Monoclinic La3Sc3P2As3Sb from first principles

This crystal was modelled from Sc6P2As3Sb (C2/m) by replacing 50% of the Sc by Y in an ordered pattern, then replacing Y by La.

We optimised the atoms and lattice with plane-wave PBEsol in our DFT code, keeping the symmetry. We then ran r2SCAN (VASP) on the result. For comparison we relaxed it with the hybrid HSE06 (our DFT code) and the machine-learned potential PET-MAD-S 1.6.

Computing times, on virtual CPUs of a shared AMD EPYC server
Method | k-points | One run
PBEsol (our DFT code) | 8×4×8 | 3.4 min on 1 CPU
r2SCAN (VASP) | 8×4×8 | not given
HSE12s (our DFT code) | 8×4×8 | 90 s on 16 CPUs
HSE06 (our DFT code) | 8×4×8 | 88 s on 16 CPUs
PET-MAD-S 1.6 | n/a | under 1 s on 1 CPU
One run is the wall time to compute the 12-atom cell from scratch, at fixed geometry with those k-points, plus any analysis of its bands, orbitals and charges, which differs between methods.

The formation energy's elemental references include orthorhombic P. HSE06 tends to make a metal's bands too wide and its moments too large, so a GGA is often nearer to measurement. The density of states is a broadened average over interpolated bands, and can be 20% or more from the value at the Fermi level itself.

Method | Formation energy (eV/atom) | Volume per atom (Å³) | Bulk modulus (GPa) | Density of states within 0.4 eV of E_F (states/eV per atom)
PBEsol | −1.320 | 24.55 | n/a | 0.20
HSE06 | −1.529 | 25.44 | n/a | 0.09
PET-MAD-S 1.6 | −1.542 | 25.50 | 60 | n/a
r2SCAN | n/a | n/a | n/a | 0.14

It has no band gap in PBEsol. It has none in HSE12s or HSE06 either.

At 0 K, PET-MAD-S 1.6 finds no imaginary vibration in a supercell of 24 atoms.

The crystal is monoclinic (Cm). Its primitive cell in extended XYZ format, in Å:
12
Lattice="0 4.1183 0 -1.8507 0 8.0606 8.8809 -2.0591 -0.0304" pbc="T T T"
P 4.618 0 5.335
P 2.368 2.059 2.701
Sc 1.956 0 4.668
Sc 2.876 0 0.772
Sc 7.502 0 5.889
La 5.136 2.059 3.404
La 4.075 2.059 7.289
La -0.41 2.059 2.114
As -0.795 0 4.212
As 5.5 0 1.311
As 1.244 2.059 6.652
Sb -1.694 0 7.895